Relaxed structures: Sn3PtS7Te

A uniaxial stress strained Sn3PtS7Te along [0001]. Positive strain is tensile. The atoms and the rest of the lattice relaxed, so that the only stress is the imposed one.

Sn3PtS7Te (R3m), relaxed in PBEsol (VASP):
{"group": "R3m", "cell": {"a": 7.516, "c": 17.551}, "sites": [["Pt", "3a", 0, 0, 0.3771], ["S", "3a", 0, 0, 0.6274], ["S", "9b", 0.0327, 0.5163, 0.1223], ["S", "9b", 0.1843, 0.3687, 0.9652], ["Sn", "9b", 0.1686, 0.3373, 0.2099], ["Te", "3a", 0, 0, 0.1033]]}

Sn3PtS7Te (R3m), +1% uniaxial strain along [0001], relaxed in HSE06 (VASP):
{"group": "R3m", "cell": {"a": 7.549, "c": 17.751}, "sites": [["Pt", "3a", 0, 0, 0.3769], ["S", "3a", 0, 0, 0.6246], ["S", "9b", 0.0367, 0.5183, 0.1233], ["S", "9b", 0.1862, 0.3725, 0.9638], ["Sn", "9b", 0.1688, 0.3376, 0.2098], ["Te", "3a", 0, 0, 0.1076]]}

Sn3PtS7Te (R3m), +1% uniaxial strain along [0001], relaxed in PBEsol (VASP):
{"group": "R3m", "cell": {"a": 7.496, "c": 17.727}, "sites": [["Pt", "3a", 0, 0, 0.3772], ["S", "3a", 0, 0, 0.6266], ["S", "9b", 0.033, 0.5165, 0.1223], ["S", "9b", 0.1843, 0.3687, 0.9652], ["Sn", "9b", 0.1685, 0.3371, 0.2099], ["Te", "3a", 0, 0, 0.104]]}

Sn3PtS7Te (R3m), +1% uniaxial strain along [0001], relaxed in r2SCAN (VASP):
{"group": "R3m", "cell": {"a": 7.56, "c": 17.853}, "sites": [["Pt", "3a", 0, 0, 0.3769], ["S", "3a", 0, 0, 0.6253], ["S", "9b", 0.0345, 0.5173, 0.1232], ["S", "9b", 0.1852, 0.3704, 0.9639], ["Sn", "9b", 0.1688, 0.3376, 0.2098], ["Te", "3a", 0, 0, 0.1068]]}

Sn3PtS7Te (R3m), +2% uniaxial strain along [0001], relaxed in HSE06 (VASP):
{"group": "R3m", "cell": {"a": 7.531, "c": 17.927}, "sites": [["Pt", "3a", 0, 0, 0.3769], ["S", "3a", 0, 0, 0.6239], ["S", "9b", 0.037, 0.5185, 0.1234], ["S", "9b", 0.1863, 0.3725, 0.9637], ["Sn", "9b", 0.1687, 0.3374, 0.2098], ["Te", "3a", 0, 0, 0.1084]]}

Sn3PtS7Te (R3m), +2% uniaxial strain along [0001], relaxed in PBEsol (VASP):
{"group": "R3m", "cell": {"a": 7.477, "c": 17.902}, "sites": [["Pt", "3a", 0, 0, 0.3772], ["S", "3a", 0, 0, 0.6258], ["S", "9b", 0.0333, 0.5167, 0.1224], ["S", "9b", 0.1844, 0.3688, 0.9651], ["Sn", "9b", 0.1684, 0.3369, 0.2099], ["Te", "3a", 0, 0, 0.1048]]}

Sn3PtS7Te (R3m), +2% uniaxial strain along [0001], relaxed in r2SCAN (VASP):
{"group": "R3m", "cell": {"a": 7.543, "c": 18.029}, "sites": [["Pt", "3a", 0, 0, 0.3769], ["S", "3a", 0, 0, 0.6246], ["S", "9b", 0.0348, 0.5174, 0.1233], ["S", "9b", 0.1852, 0.3704, 0.9639], ["Sn", "9b", 0.1688, 0.3375, 0.2098], ["Te", "3a", 0, 0, 0.1076]]}

Sn3PtS7Te (R3m), +3% uniaxial strain along [0001], relaxed in HSE06 (VASP):
{"group": "R3m", "cell": {"a": 7.515, "c": 18.103}, "sites": [["Pt", "3a", 0, 0, 0.3769], ["S", "3a", 0, 0, 0.6231], ["S", "9b", 0.0374, 0.5187, 0.1235], ["S", "9b", 0.1863, 0.3726, 0.9637], ["Sn", "9b", 0.1687, 0.3373, 0.2098], ["Te", "3a", 0, 0, 0.1091]]}

Sn3PtS7Te (R3m), +3% uniaxial strain along [0001], relaxed in PBEsol (VASP):
{"group": "R3m", "cell": {"a": 7.46, "c": 18.078}, "sites": [["Pt", "3a", 0, 0, 0.3772], ["S", "3a", 0, 0, 0.625], ["S", "9b", 0.0337, 0.5168, 0.1225], ["S", "9b", 0.1844, 0.3689, 0.9651], ["Sn", "9b", 0.1684, 0.3367, 0.2099], ["Te", "3a", 0, 0, 0.1055]]}

Sn3PtS7Te (R3m), +3% uniaxial strain along [0001], relaxed in r2SCAN (VASP):
{"group": "R3m", "cell": {"a": 7.526, "c": 18.206}, "sites": [["Pt", "3a", 0, 0, 0.3769], ["S", "3a", 0, 0, 0.6238], ["S", "9b", 0.0351, 0.5176, 0.1233], ["S", "9b", 0.1852, 0.3704, 0.9638], ["Sn", "9b", 0.1687, 0.3374, 0.2098], ["Te", "3a", 0, 0, 0.1084]]}

Sn3PtS7Te (R3m), +3% uniaxial strain along [0001], other dimensions held, relaxed in HSE06 (VASP):
{"group": "R3m", "cell": {"a": 7.568, "c": 18.103}, "sites": [["Pt", "3a", 0, 0, 0.3769], ["S", "3a", 0, 0, 0.6228], ["S", "9b", 0.0394, 0.5197, 0.1235], ["S", "9b", 0.1873, 0.3746, 0.9636], ["Sn", "9b", 0.1688, 0.3376, 0.2098], ["Te", "3a", 0, 0, 0.1095]]}

Sn3PtS7Te (R3m), +3% uniaxial strain along [0001], other dimensions held, relaxed in PBEsol (VASP):
{"group": "R3m", "cell": {"a": 7.516, "c": 18.078}, "sites": [["Pt", "3a", 0, 0, 0.3771], ["S", "3a", 0, 0, 0.6247], ["S", "9b", 0.036, 0.518, 0.1226], ["S", "9b", 0.1856, 0.3711, 0.965], ["Sn", "9b", 0.1685, 0.3371, 0.2098], ["Te", "3a", 0, 0, 0.1061]]}

Sn3PtS7Te (R3m), +3% uniaxial strain along [0001], other dimensions held, relaxed in r2SCAN (VASP):
{"group": "R3m", "cell": {"a": 7.579, "c": 18.206}, "sites": [["Pt", "3a", 0, 0, 0.3769], ["S", "3a", 0, 0, 0.6235], ["S", "9b", 0.0371, 0.5186, 0.1234], ["S", "9b", 0.1862, 0.3725, 0.9638], ["Sn", "9b", 0.1688, 0.3377, 0.2098], ["Te", "3a", 0, 0, 0.1087]]}
